Relaxed structures: Si5C4Ge

One point defect at a time was put into Si5C4Ge: C vacancy (site 2 of 2); Si vacancy (next to 2 C); H interstitial. The perfect cell has 30 atoms. Its lattice was held, and the atoms relaxed.

Si5C4Ge (Cm), relaxed in r2SCAN:
{"group": "Cm", "cell": {"a": 5.57, "b": 16.435, "c": 3.162, "beta": 124.5}, "sites": [["C", "4b", 0.494, 0.2933, 0.994], ["C", "4b", 0.4982, 0.1108, 0.9984], ["Ge", "2a", 0.4891, 0.5, 0.9894], ["Si", "2a", 0.3494, 0, 0.8493], ["Si", "4b", 0.2283, 0.381, 0.7282], ["Si", "4b", 0.2352, 0.2014, 0.7351]]}

A neutral C vacancy (site 2 of 2) in Si5C4Ge (Cm), 30-atom cell, relaxed in r2SCAN:
29
Lattice="3.1579 0 -4.5877 6.3267 0 4.5951 -1.579 -8.2173 2.2939" pbc="T T T"
C 1.651 -4.906 -2.378
C 1.669 -1.864 -2.38
C 4.715 -1.76 -2.114
Si 6.385 -1.922 -1.198
Si 3.119 -4.939 -1.143
Si 3.079 -1.95 -1.137
Si 2.752 -8.199 -0.442
C 3.038 -3.414 0.027
C 6.425 -3.41 -0.033
C 3.116 -6.403 0.086
Si 4.71 -3.323 1.04
Si 4.759 -6.316 1.051
Si 1.511 -6.174 1.107
Si 8.143 -3.346 1.12
Si 1.456 -3.265 1.285
C 4.713 -4.835 2.19
C 4.717 -1.8 2.198
Ge 1.243 -8.17 2.321
Ge 4.916 -8.21 2.358
C 1.567 -4.802 2.398
Si 6.363 -2.239 3.099
Si 6.344 -4.741 3.172
Si 3.193 -4.91 3.383
Si 3.097 -8.216 3.766
Si 6.647 -8.172 3.96
Ge 6.481 -0.179 4.27
C 6.379 -6.115 4.5
C 3.175 -6.434 4.552
Si 4.809 -6.279 5.527

A neutral C vacancy (site 2 of 2) in Si5C4Ge (Cm), 30-atom cell, relaxed in PBE:
29
Lattice="3.1344 0 -4.6157 6.2695 0 4.6161 -1.5672 -8.3339 2.3078" pbc="T T T"
C 1.629 -4.961 -2.385
C 1.651 -1.922 -2.391
C 4.675 -1.786 -2.15
Si 3.089 -5.007 -1.151
Si 6.338 -1.958 -1.221
Si 3.057 -2.002 -1.144
Si 2.716 -8.316 -0.457
C 3.008 -3.473 0.026
C 6.387 -3.459 -0.046
C 3.085 -6.498 0.07
Si 4.721 -6.4 1.045
Si 4.68 -3.374 1.037
Si 1.495 -6.237 1.112
Si 8.093 -3.401 1.119
Si 1.42 -3.312 1.281
Si 4.657 0.001 1.492
C 4.674 -4.902 2.186
C 4.683 -1.833 2.191
Ge 1.245 -8.284 2.3
Ge 4.922 -8.329 2.348
C 1.551 -4.858 2.407
Si 6.302 -2.292 3.13
Si 6.28 -4.81 3.202
Si 3.17 -4.973 3.394
Si 6.539 -8.318 4.095
Ge 6.413 -0.168 4.273
C 6.307 -6.168 4.534
C 3.146 -6.514 4.559
Si 4.753 -6.337 5.57

A neutral Si vacancy (next to 2 C) in Si5C4Ge (Cm), 30-atom cell, relaxed in r2SCAN:
29
Lattice="3.1579 0 -4.5877 6.3267 0 4.5951 -1.579 -8.2173 2.2939" pbc="T T T"
Si 4.843 0 -3.108
C 1.582 -1.785 -2.28
C 4.749 -1.798 -2.336
Si 6.331 -1.898 -1.278
Si 3.169 -4.911 -1.236
Si 3.191 -1.899 -1.234
C 3.171 -3.403 -0.058
C 0.003 -6.433 0.013
C 3.17 -6.419 -0.042
C 6.329 -3.351 -0.024
Ge 3.534 0 0.121
Ge 5.959 0 0.146
Si 4.752 -6.319 1.016
Si 1.612 -6.318 1.06
Si 4.744 -3.351 1.061
Si 1.59 -3.307 1.057
Si 7.911 -3.295 1.09
Si 7.781 0 1.551
C 1.592 -4.814 2.236
C 4.75 -4.866 2.269
C 7.911 -4.818 2.271
C 4.727 -2.019 2.321
Si 6.29 -1.949 3.323
Si 3.165 -4.866 3.355
Si 6.332 -4.923 3.383
Ge 6.274 0 4.541
C 3.148 -6.198 4.615
C 6.332 -3.399 4.565
Si 4.711 -6.268 5.616

A neutral Si vacancy (next to 2 C) in Si5C4Ge (Cm), 30-atom cell, relaxed in PBE:
29
Lattice="3.1344 0 -4.6157 6.2695 0 4.6161 -1.5672 -8.3339 2.3078" pbc="T T T"
Si 4.791 0 -3.095
C 1.574 -1.818 -2.299
C 4.704 -1.83 -2.35
Si 6.282 -1.935 -1.288
Si 3.14 -4.979 -1.241
Si 3.161 -1.938 -1.233
C 3.141 -3.458 -0.06
C 0.006 -6.515 0.009
C 3.137 -6.504 -0.042
C 6.277 -3.4 -0.036
Ge 3.49 0 0.126
Ge 5.929 0 0.131
Si 4.714 -6.399 1.02
Si 1.594 -6.396 1.075
Si 1.573 -3.355 1.067
Si 4.705 -3.407 1.062
Si 7.843 -3.344 1.088
Si 7.723 0 1.582
C 1.573 -4.876 2.248
C 4.71 -4.934 2.271
C 7.841 -4.883 2.273
C 4.687 -2.055 2.312
Si 6.234 -1.988 3.334
Si 6.276 -4.99 3.396
Si 3.138 -4.927 3.37
Ge 6.216 0 4.546
C 3.119 -6.279 4.62
C 6.274 -3.451 4.581
Si 4.667 -6.346 5.642

A neutral H interstitial in Si5C4Ge (Cm), 30-atom cell, relaxed in r2SCAN:
31
Lattice="3.1579 0 -4.5877 6.3267 0 4.5951 -1.579 -8.2173 2.2939" pbc="T T T"
Ge 3.143 0 -4.559
Si 4.8 0 -3.018
C 1.618 -4.807 -2.333
C 1.615 -1.832 -2.31
C 4.788 -1.828 -2.335
Si 6.388 -1.97 -1.311
Si 3.206 -1.942 -1.268
Si 3.205 -4.902 -1.243
Ge 6.401 0 -0.198
C 3.214 -3.395 -0.054
C 6.385 -3.391 -0.068
C 0.036 -6.386 -0.016
C 3.209 -6.39 -0.041
C 0.039 -3.41 -0.04
Ge 3.26 0 -0.033
Si 1.627 -6.275 1.026
Si 4.809 -6.247 0.983
Si 4.81 -3.312 1.042
Si 1.626 -3.316 1.051
Si 7.947 -3.306 1.073
Si 4.94 0 1.575
Si 7.803 0 1.632
C 1.635 -4.822 2.24
C 4.806 -4.826 2.226
C 4.817 -1.843 2.24
H 6.36 0 2.439
Si 3.231 -4.905 3.336
Si 6.368 -4.911 3.367
Si 6.366 -1.952 3.369
C 3.238 -6.374 4.534
Si 4.787 -6.265 5.663

A neutral H interstitial in Si5C4Ge (Cm), 30-atom cell, relaxed in PBE:
31
Lattice="3.1344 0 -4.6157 6.2695 0 4.6161 -1.5672 -8.3339 2.3078" pbc="T T T"
Si 4.778 0 -2.943
C 1.609 -4.872 -2.357
C 4.749 -1.881 -2.354
C 1.605 -1.873 -2.344
Si 3.18 -4.964 -1.253
Si 3.178 -1.992 -1.281
Si 6.331 -2.018 -1.313
Ge 6.333 0 -0.209
C 3.185 -3.446 -0.059
C 6.328 -3.45 -0.073
Ge 3.191 0 -0.076
C 0.038 -6.461 -0.036
C 3.182 -6.452 -0.046
C 0.042 -3.462 -0.049
Ge 0.036 0 0.006
Si 1.611 -6.342 1.027
Si 4.764 -6.316 0.995
Si 4.765 -3.361 1.046
Si 1.612 -3.37 1.055
Si 7.879 -3.361 1.066
Si 4.855 0 1.614
Si 7.771 0 1.661
C 1.618 -4.888 2.249
C 4.761 -4.884 2.235
C 4.769 -1.876 2.246
H 6.308 0 2.455
Si 3.197 -4.973 3.354
Si 6.312 -4.972 3.374
Si 6.315 -1.996 3.375
C 3.202 -6.458 4.554
Si 4.748 -6.338 5.683
